Relaxed structures: Ba2CuO2Br

One point defect at a time was put into Ba2CuO2Br: O vacancy; Ba vacancy. The perfect cell has 24 atoms. Its lattice was held, and the atoms relaxed.

A neutral O vacancy in Ba2CuO2Br (R-3m), 24-atom cell, relaxed in PBEsol (Quantum ESPRESSO):
{"group": "R3m", "cell": {"a": 8.556, "c": 28.943}, "sites": [["Ba", "3a", 0, 0, 0.247], ["Ba", "3a", 0, 0, 0.7508], ["Ba", "9b", 0.1686, 0.3372, 0.5827], ["Ba", "9b", 0.1694, 0.3388, 0.084], ["Br", "3a", 0, 0, 0.5], ["Br", "9b", 0.1677, 0.3354, 0.8315], ["Cu", "3a", 0, 0, 0.0061], ["Cu", "9b", 0.0025, 0.5012, 0.9998], ["O", "3a", 0, 0, 0.9405], ["O", "9b", 0.0017, 0.5009, 0.9382], ["O", "9b", 0.0037, 0.5018, 0.0618]]}

A neutral Ba vacancy in Ba2CuO2Br (R-3m), 24-atom cell, spin-polarized, relaxed in PBEsol (Quantum ESPRESSO):
{"group": "R3m", "cell": {"a": 8.556, "c": 28.943}, "sites": [["Ba", "3a", 0, 0, 0.2542], ["Ba", "9b", 0.0031, 0.5015, 0.2533], ["Ba", "9b", 0.1682, 0.3365, 0.0772], ["Br", "3a", 0, 0, 0.9975], ["Br", "9b", 0.0022, 0.5011, 0.9967], ["Cu", "3a", 0, 0, 0.4999], ["Cu", "9b", 0.1766, 0.3533, 0.8348], ["O", "3a", 0, 0, 0.439], ["O", "3a", 0, 0, 0.5614], ["O", "9b", 0.0017, 0.5009, 0.5622], ["O", "9b", 0.1925, 0.3851, 0.7758]]}
